Relaxed structures: Pt5Cu7

Biaxial strain was applied to Pt5Cu7 in the (001) plane. Positive strain is tensile. The atoms and the rest of the lattice relaxed, so that the only stress is the imposed one.

Pt5Cu7 (Cm), relaxed in r2SCAN (VASP):
{"group": "Cm", "cell": {"a": 11.289, "b": 3.76, "c": 8.382, "beta": 116.84}, "sites": [["Cu", "2a", 0.0769, 0, 0.7419], ["Cu", "2a", 0.1694, 0, 0.5013], ["Cu", "2a", 0.2522, 0, 0.2576], ["Cu", "2a", 0.3385, 0.5, 0.5056], ["Cu", "2a", 0.4143, 0, 0.7409], ["Cu", "2a", 0.4982, 0, 0.5079], ["Cu", "2a", 0.4993, 0.5, 0.9972], ["Pt", "2a", 0.0922, 0.5, 0.2639], ["Pt", "2a", 0.1561, 0.5, 0.9912], ["Pt", "2a", 0.2472, 0.5, 0.7357], ["Pt", "2a", 0.3346, 0, 0.9973], ["Pt", "2a", 0.4173, 0.5, 0.2632]]}

Pt5Cu7 (Cm), -3% biaxial strain in the (001) plane, relaxed in r2SCAN (VASP):
{"group": "Cm", "cell": {"a": 10.951, "b": 3.647, "c": 8.619, "beta": 115.16}, "sites": [["Cu", "2a", 0.0755, 0, 0.7422], ["Cu", "2a", 0.1686, 0, 0.5021], ["Cu", "2a", 0.2525, 0, 0.2575], ["Cu", "2a", 0.3377, 0.5, 0.506], ["Cu", "2a", 0.4159, 0, 0.7401], ["Cu", "2a", 0.4989, 0.5, 0.9978], ["Cu", "2a", 0.4992, 0, 0.5066], ["Pt", "2a", 0.0938, 0.5, 0.2633], ["Pt", "2a", 0.1552, 0.5, 0.991], ["Pt", "2a", 0.2471, 0.5, 0.7373], ["Pt", "2a", 0.3367, 0, 0.9973], ["Pt", "2a", 0.415, 0.5, 0.2627]]}

Pt5Cu7 (Cm), -3% biaxial strain in the (001) plane, relaxed in PBEsol (VASP):
{"group": "Cm", "cell": {"a": 10.884, "b": 3.629, "c": 8.565, "beta": 115.15}, "sites": [["Cu", "2a", 0.0758, 0, 0.7426], ["Cu", "2a", 0.1684, 0, 0.5019], ["Cu", "2a", 0.252, 0, 0.2569], ["Cu", "2a", 0.3374, 0.5, 0.5057], ["Cu", "2a", 0.4161, 0, 0.7406], ["Cu", "2a", 0.4992, 0, 0.5062], ["Cu", "2a", 0.4993, 0.5, 0.9983], ["Pt", "2a", 0.093, 0.5, 0.2628], ["Pt", "2a", 0.156, 0.5, 0.9917], ["Pt", "2a", 0.2473, 0.5, 0.7381], ["Pt", "2a", 0.3366, 0, 0.9974], ["Pt", "2a", 0.4148, 0.5, 0.2615]]}

Pt5Cu7 (Cm), -1.5% biaxial strain in the (001) plane, relaxed in r2SCAN (VASP):
{"group": "Cm", "cell": {"a": 11.12, "b": 3.704, "c": 8.501, "beta": 116.0}, "sites": [["Cu", "2a", 0.0763, 0, 0.7422], ["Cu", "2a", 0.1689, 0, 0.5016], ["Cu", "2a", 0.2523, 0, 0.2574], ["Cu", "2a", 0.3382, 0.5, 0.5059], ["Cu", "2a", 0.4151, 0, 0.7405], ["Cu", "2a", 0.4987, 0, 0.5071], ["Cu", "2a", 0.4991, 0.5, 0.9977], ["Pt", "2a", 0.093, 0.5, 0.2637], ["Pt", "2a", 0.1557, 0.5, 0.9912], ["Pt", "2a", 0.2472, 0.5, 0.7365], ["Pt", "2a", 0.3356, 0, 0.9973], ["Pt", "2a", 0.4161, 0.5, 0.2628]]}

Pt5Cu7 (Cm), -1.5% biaxial strain in the (001) plane, relaxed in PBEsol (VASP):
{"group": "Cm", "cell": {"a": 11.052, "b": 3.686, "c": 8.449, "beta": 115.98}, "sites": [["Cu", "2a", 0.0765, 0, 0.7425], ["Cu", "2a", 0.1688, 0, 0.5017], ["Cu", "2a", 0.252, 0, 0.257], ["Cu", "2a", 0.3378, 0.5, 0.5055], ["Cu", "2a", 0.4152, 0, 0.741], ["Cu", "2a", 0.4987, 0, 0.5068], ["Cu", "2a", 0.4994, 0.5, 0.9978], ["Pt", "2a", 0.0923, 0.5, 0.2631], ["Pt", "2a", 0.1566, 0.5, 0.992], ["Pt", "2a", 0.2473, 0.5, 0.7373], ["Pt", "2a", 0.3356, 0, 0.9974], ["Pt", "2a", 0.416, 0.5, 0.2618]]}

Pt5Cu7 (Cm), +1.5% biaxial strain in the (001) plane, relaxed in r2SCAN (VASP):
{"group": "Cm", "cell": {"a": 11.459, "b": 3.816, "c": 8.257, "beta": 117.74}, "sites": [["Cu", "2a", 0.0776, 0, 0.7415], ["Cu", "2a", 0.17, 0, 0.5009], ["Cu", "2a", 0.2521, 0, 0.2577], ["Cu", "2a", 0.3386, 0.5, 0.5053], ["Cu", "2a", 0.4133, 0, 0.7415], ["Cu", "2a", 0.4975, 0, 0.509], ["Cu", "2a", 0.4999, 0.5, 0.9967], ["Pt", "2a", 0.0913, 0.5, 0.2642], ["Pt", "2a", 0.1567, 0.5, 0.9912], ["Pt", "2a", 0.247, 0.5, 0.7345], ["Pt", "2a", 0.3337, 0, 0.9973], ["Pt", "2a", 0.4186, 0.5, 0.2642]]}

Pt5Cu7 (Cm), +1.5% biaxial strain in the (001) plane, relaxed in PBEsol (VASP):
{"group": "Cm", "cell": {"a": 11.388, "b": 3.798, "c": 8.207, "beta": 117.72}, "sites": [["Cu", "2a", 0.0001, 0, 0.9968], ["Cu", "2a", 0.0777, 0, 0.7415], ["Cu", "2a", 0.1699, 0, 0.5011], ["Cu", "2a", 0.2518, 0, 0.2574], ["Cu", "2a", 0.3383, 0.5, 0.5047], ["Cu", "2a", 0.4135, 0, 0.7421], ["Cu", "2a", 0.4975, 0, 0.5087], ["Pt", "2a", 0.0905, 0.5, 0.2636], ["Pt", "2a", 0.1576, 0.5, 0.9922], ["Pt", "2a", 0.247, 0.5, 0.7351], ["Pt", "2a", 0.3336, 0, 0.9974], ["Pt", "2a", 0.4186, 0.5, 0.2633]]}

Pt5Cu7 (Cm), +3% biaxial strain in the (001) plane, relaxed in r2SCAN (VASP):
{"group": "Cm", "cell": {"a": 11.628, "b": 3.873, "c": 8.135, "beta": 118.67}, "sites": [["Cu", "2a", 0.0003, 0, 0.9961], ["Cu", "2a", 0.0782, 0, 0.7407], ["Cu", "2a", 0.1708, 0, 0.5005], ["Cu", "2a", 0.2519, 0, 0.2577], ["Cu", "2a", 0.3387, 0.5, 0.5049], ["Cu", "2a", 0.4125, 0, 0.7422], ["Cu", "2a", 0.4967, 0, 0.5104], ["Pt", "2a", 0.0904, 0.5, 0.2645], ["Pt", "2a", 0.1571, 0.5, 0.9911], ["Pt", "2a", 0.2467, 0.5, 0.7331], ["Pt", "2a", 0.3328, 0, 0.9973], ["Pt", "2a", 0.42, 0.5, 0.2655]]}

Pt5Cu7 (Cm), +3% biaxial strain in the (001) plane, relaxed in PBEsol (VASP):
{"group": "Cm", "cell": {"a": 11.557, "b": 3.854, "c": 8.085, "beta": 118.63}, "sites": [["Cu", "2a", 0.0005, 0, 0.9962], ["Cu", "2a", 0.0782, 0, 0.7407], ["Cu", "2a", 0.1706, 0, 0.5008], ["Cu", "2a", 0.2516, 0, 0.2575], ["Cu", "2a", 0.3385, 0.5, 0.5044], ["Cu", "2a", 0.4127, 0, 0.7429], ["Cu", "2a", 0.4967, 0, 0.5099], ["Pt", "2a", 0.0897, 0.5, 0.264], ["Pt", "2a", 0.1581, 0.5, 0.9921], ["Pt", "2a", 0.2467, 0.5, 0.7337], ["Pt", "2a", 0.3326, 0, 0.9973], ["Pt", "2a", 0.42, 0.5, 0.2644]]}

Pt5Cu7 (Cm), +3% biaxial strain in the (001) plane, other dimensions held, relaxed in r2SCAN (VASP):
{"group": "Cm", "cell": {"a": 11.628, "b": 3.873, "c": 8.434, "beta": 117.53}, "sites": [["Cu", "2a", 0.0791, 0, 0.7439], ["Cu", "2a", 0.1692, 0, 0.5003], ["Cu", "2a", 0.2516, 0, 0.2557], ["Cu", "2a", 0.3378, 0.5, 0.5043], ["Cu", "2a", 0.4135, 0, 0.743], ["Cu", "2a", 0.4987, 0, 0.5077], ["Cu", "2a", 0.4996, 0.5, 0.9979], ["Pt", "2a", 0.0906, 0.5, 0.2626], ["Pt", "2a", 0.1569, 0.5, 0.9916], ["Pt", "2a", 0.2475, 0.5, 0.7359], ["Pt", "2a", 0.3335, 0, 0.9978], ["Pt", "2a", 0.4182, 0.5, 0.2632]]}

Pt5Cu7 (Cm), +3% biaxial strain in the (001) plane, other dimensions held, relaxed in PBEsol (VASP):
{"group": "Cm", "cell": {"a": 11.557, "b": 3.854, "c": 8.381, "beta": 117.52}, "sites": [["Cu", "2a", 0.0792, 0, 0.7439], ["Cu", "2a", 0.169, 0, 0.5004], ["Cu", "2a", 0.2514, 0, 0.2555], ["Cu", "2a", 0.3373, 0.5, 0.5038], ["Cu", "2a", 0.4137, 0, 0.7438], ["Cu", "2a", 0.4986, 0, 0.5074], ["Cu", "2a", 0.4999, 0.5, 0.998], ["Pt", "2a", 0.0897, 0.5, 0.2618], ["Pt", "2a", 0.1581, 0.5, 0.9928], ["Pt", "2a", 0.2475, 0.5, 0.7366], ["Pt", "2a", 0.3334, 0, 0.9979], ["Pt", "2a", 0.4182, 0.5, 0.2621]]}
